Relaxed structures: Hf3ZrO8

In Hf3ZrO8, every Zr atom was replaced by Ti, Nb or Sn. Each began in the structure of Hf3ZrO8, and the atoms and the lattice relaxed within its symmetry.

Hf3TiO8 (P-4m2), unstable to distortion according to a learned potential, relaxed in r2SCAN (VASP):
{"group": "P-4m2", "cell": {"a": 3.521, "c": 10.327}, "sites": [["Hf", "1c", 0.5, 0.5, 0.5], ["Hf", "2e", 0, 0, 0.2466], ["O", "2g", 0, 0.5, 0.0875], ["O", "2g", 0, 0.5, 0.3443], ["O", "2g", 0, 0.5, 0.5978], ["O", "2g", 0, 0.5, 0.8492], ["Ti", "1b", 0.5, 0.5, 0]]}

Hf3NbO8 (P-4m2), relaxed in r2SCAN (VASP):
{"group": "P-4m2", "cell": {"a": 3.558, "c": 10.275}, "sites": [["Hf", "1c", 0.5, 0.5, 0.5], ["Hf", "2e", 0, 0, 0.2483], ["Nb", "1b", 0.5, 0.5, 0], ["O", "2g", 0, 0.5, 0.0959], ["O", "2g", 0, 0.5, 0.3474], ["O", "2g", 0, 0.5, 0.5992], ["O", "2g", 0, 0.5, 0.8509]]}

Hf3TiO8 (P-4m2), held on the lattice of Hf3ZrO8, relaxed in r2SCAN (VASP):
{"group": "P-4m2", "cell": {"a": 3.571, "c": 10.374}, "sites": [["Hf", "1c", 0.5, 0.5, 0.5], ["Hf", "2e", 0, 0, 0.2469], ["O", "2g", 0, 0.5, 0.0855], ["O", "2g", 0, 0.5, 0.342], ["O", "2g", 0, 0.5, 0.5953], ["O", "2g", 0, 0.5, 0.8465], ["Ti", "1b", 0.5, 0.5, 0]]}
